Relaxed structures: CaInSn4

In CaInSn4, every In atom was replaced by Zn, Ga, Tl or Pb. Each began in the structure of CaInSn4, and the atoms and the lattice relaxed within its symmetry.

CaZnSn4 (Immm), relaxed in PBEsol (VASP):
{"group": "Immm", "cell": {"a": 4.191, "b": 6.795, "c": 10.649}, "sites": [["Ca", "2a", 0, 0, 0], ["Sn", "8l", 0, 0.2141, 0.3465], ["Zn", "2d", 0, 0.5, 0]]}

CaGaSn4 (Immm), relaxed in PBEsol (VASP):
{"group": "Immm", "cell": {"a": 4.46, "b": 6.581, "c": 10.483}, "sites": [["Ca", "2a", 0, 0, 0], ["Ga", "2d", 0, 0.5, 0], ["Sn", "8l", 0, 0.2244, 0.3425]]}

CaTlSn4 (Immm), relaxed in PBEsol (VASP):
{"group": "Immm", "cell": {"a": 5.421, "b": 6.44, "c": 9.177}, "sites": [["Ca", "2a", 0, 0, 0], ["Sn", "8l", 0, 0.2436, 0.3314], ["Tl", "2d", 0, 0.5, 0]]}

CaPbSn4 (Immm), relaxed in PBEsol (VASP):
{"group": "Immm", "cell": {"a": 5.328, "b": 6.456, "c": 9.395}, "sites": [["Ca", "2a", 0, 0, 0], ["Pb", "2d", 0, 0.5, 0], ["Sn", "8l", 0, 0.2423, 0.3322]]}
